Relaxed structures: Ga2TeSe

The amount of As in strained Ga2TeSe was varied, by putting it in place of one Se atom in cells of 52, 28 and 16 atoms. In each cell the atoms and the lattice normal to the strained plane relaxed.

Ga2TeSe (R3m), under -0.5% of biaxial strain in the (0001) plane (on the ordered crystal's own axes), relaxed in r2SCAN+D3(BJ)-ATM:
{"group": "R3m", "cell": {"a": 3.919, "c": 24.917}, "sites": [["Ga", "3a", 0, 0, 0.0509], ["Ga", "3a", 0, 0, 0.9534], ["Se", "3a", 0, 0, 0.4279], ["Te", "3a", 0, 0, 0.2339]]}

As substituting for Se in Ga2TeSe (R3m), under -0.5% of biaxial strain in the (0001) plane (on the ordered crystal's own axes), 7.69% As, relaxed in PBE+D3(BJ):
{"group": "R3", "cell": {"a": 14.13, "c": 24.08}, "sites": [["As", "3a", 0, 0, 0.7148], ["Ga", "3a", 0, 0, 0.1014], ["Ga", "3a", 0, 0, 0.2027], ["Ga", "9b", 0.0259, 0.4364, 0.8697], ["Ga", "9b", 0.0259, 0.4362, 0.7684], ["Ga", "9b", 0.0507, 0.8713, 0.4355], ["Ga", "9b", 0.0512, 0.872, 0.5369], ["Ga", "9b", 0.1027, 0.7432, 0.8692], ["Ga", "9b", 0.103, 0.7438, 0.7678], ["Ga", "9b", 0.1714, 0.0493, 0.7643], ["Ga", "9b", 0.1802, 0.0515, 0.8663], ["Se", "9b", 0.0243, 0.4345, 0.3892], ["Se", "9b", 0.0512, 0.872, 0.0553], ["Se", "9b", 0.1009, 0.7438, 0.3893], ["Se", "9b", 0.1792, 0.0506, 0.3895], ["Te", "3a", 0, 0, 0.922], ["Te", "9b", 0.0269, 0.4364, 0.5906], ["Te", "9b", 0.0509, 0.8717, 0.2585], ["Te", "9b", 0.1038, 0.7436, 0.5909], ["Te", "9b", 0.1797, 0.0514, 0.5924]]}

As substituting for Se in Ga2TeSe (R3m), under -0.5% of biaxial strain in the (0001) plane (on the ordered crystal's own axes), 7.69% As, relaxed in r2SCAN+D3(BJ)-ATM:
{"group": "R3", "cell": {"a": 14.13, "c": 24.557}, "sites": [["As", "3a", 0, 0, 0.7193], ["Ga", "3a", 0, 0, 0.1027], ["Ga", "3a", 0, 0, 0.2015], ["Ga", "9b", 0.0257, 0.4365, 0.8684], ["Ga", "9b", 0.0259, 0.4362, 0.7696], ["Ga", "9b", 0.0506, 0.8713, 0.4366], ["Ga", "9b", 0.0511, 0.872, 0.5355], ["Ga", "9b", 0.1028, 0.7432, 0.8679], ["Ga", "9b", 0.103, 0.7436, 0.769], ["Ga", "9b", 0.1721, 0.0494, 0.7657], ["Ga", "9b", 0.1803, 0.0516, 0.8654], ["Se", "9b", 0.024, 0.4345, 0.3924], ["Se", "9b", 0.0513, 0.8721, 0.0585], ["Se", "9b", 0.1008, 0.7438, 0.3925], ["Se", "9b", 0.1792, 0.0506, 0.3926], ["Te", "3a", 0, 0, 0.9187], ["Te", "9b", 0.0266, 0.4362, 0.5873], ["Te", "9b", 0.051, 0.8718, 0.2552], ["Te", "9b", 0.1035, 0.7435, 0.5875], ["Te", "9b", 0.1797, 0.0513, 0.5891]]}

As substituting for Se in Ga2TeSe (R3m), under -0.5% of biaxial strain in the (0001) plane (on the ordered crystal's own axes), 14.3% As, relaxed in PBE+D3(BJ):
{"group": "R3", "cell": {"a": 10.369, "c": 23.91}, "sites": [["As", "3a", 0, 0, 0.1525], ["Ga", "3a", 0, 0, 0.6642], ["Ga", "3a", 0, 0, 0.766], ["Ga", "9b", 0.047, 0.8092, 0.4333], ["Ga", "9b", 0.0473, 0.8091, 0.3311], ["Ga", "9b", 0.1422, 0.4276, 0.6673], ["Ga", "9b", 0.151, 0.4381, 0.7702], ["Se", "9b", 0.0458, 0.8098, 0.8123], ["Se", "9b", 0.1429, 0.43, 0.1455], ["Te", "3a", 0, 0, 0.9448], ["Te", "9b", 0.0492, 0.8096, 0.6092], ["Te", "9b", 0.1418, 0.4276, 0.9426]]}

As substituting for Se in Ga2TeSe (R3m), under -0.5% of biaxial strain in the (0001) plane (on the ordered crystal's own axes), 14.3% As, relaxed in r2SCAN+D3(BJ)-ATM:
{"group": "R3", "cell": {"a": 10.369, "c": 24.353}, "sites": [["As", "3a", 0, 0, 0.1479], ["Ga", "3a", 0, 0, 0.6656], ["Ga", "3a", 0, 0, 0.7651], ["Ga", "9b", 0.047, 0.8094, 0.4322], ["Ga", "9b", 0.0472, 0.8092, 0.3325], ["Ga", "9b", 0.142, 0.4274, 0.6682], ["Ga", "9b", 0.1501, 0.4371, 0.7689], ["Se", "9b", 0.0457, 0.8097, 0.8092], ["Se", "9b", 0.1429, 0.4301, 0.1425], ["Te", "3a", 0, 0, 0.9481], ["Te", "9b", 0.0488, 0.8096, 0.6125], ["Te", "9b", 0.1419, 0.4278, 0.9459]]}

As substituting for Se in Ga2TeSe (R3m), under -0.5% of biaxial strain in the (0001) plane (on the ordered crystal's own axes), 25% As, relaxed in PBE+D3(BJ):
{"group": "R3m", "cell": {"a": 7.838, "c": 23.641}, "sites": [["As", "3a", 0, 0, 0.0624], ["Ga", "3a", 0, 0, 0.4466], ["Ga", "3a", 0, 0, 0.5503], ["Ga", "9b", 0.167, 0.3339, 0.8819], ["Ga", "9b", 0.1738, 0.3475, 0.7779], ["Se", "9b", 0.1675, 0.3351, 0.4024], ["Te", "3a", 0, 0, 0.2724], ["Te", "9b", 0.1677, 0.3354, 0.6058]]}

As substituting for Se in Ga2TeSe (R3m), under -0.5% of biaxial strain in the (0001) plane (on the ordered crystal's own axes), 25% As, relaxed in r2SCAN+D3(BJ)-ATM:
{"group": "R3m", "cell": {"a": 7.838, "c": 24.091}, "sites": [["As", "3a", 0, 0, 0.0668], ["Ga", "3a", 0, 0, 0.4478], ["Ga", "3a", 0, 0, 0.549], ["Ga", "9b", 0.1669, 0.3338, 0.8808], ["Ga", "9b", 0.1732, 0.3464, 0.7791], ["Se", "9b", 0.1674, 0.3347, 0.4054], ["Te", "3a", 0, 0, 0.269], ["Te", "9b", 0.1675, 0.335, 0.6024]]}
